Crystal record: Sc2ZnPb (P4/mmm)

The starting structure is that of TiAl (Pm-3m), with Ti replaced by Sc and Al replaced by equal parts of Zn and Pb in one ordered arrangement.

How was it computed?
PBEsol: plane-wave DFT (VASP), gave the structure
PET-OMat-S: machine-learned potential, relaxed for itself

Computing times, on virtual CPUs of a shared server
Method | k-points | One run
PBEsol (VASP) | 10×10×5 | 51 s on 1 CPU
TPSS (VASP) | 10×10×5 | 13 min on 1 CPU
PET-OMat-S | n/a | under 1 s on 1 CPU
One run is the wall time to compute the 4-atom cell from scratch, at fixed geometry with those k-points, plus any analysis of its bands, orbitals and charges, which differs between methods.

The density of states is a broadened average over interpolated bands, and can be 20% or more from the value at the Fermi level itself. PBEsol: This metal's shear constants change too much with the k-mesh or smearing to give. The Fermi velocity is from interpolated bands, which at times puts it 10 to 20% too low.

Where are the atoms?
The crystal is tetragonal (P4/mmm). Its primitive cell in extended XYZ format, in Å:
4
Lattice="3.4714 0 0 0 0 -3.4714 0 6.8368 0" pbc="T T T"
Sc 0 5.283 0
Sc 0 1.554 0
Zn 1.736 0 -1.736
Pb 1.736 3.418 -1.736

What does the calculation predict?
Property | PBEsol | PET-OMat-S
Formation energy (eV/atom) | −0.370 | −0.329
Volume per atom (Å³) | 20.60 | 21.69
Bulk modulus (GPa) | 73 | 66
Density of states at E_F (states/eV per atom) | 0.64 | n/a
Highest phonon at Γ (cm⁻¹) | 222 | 214
Mean Fermi velocity (10⁵ m/s) | 3.2 | n/a

It has no band gap in PBEsol, and the states at the Fermi level are mainly Sc d.

What is known of its stability?
At 0 K, PBEsol finds no imaginary vibration at the zone centre.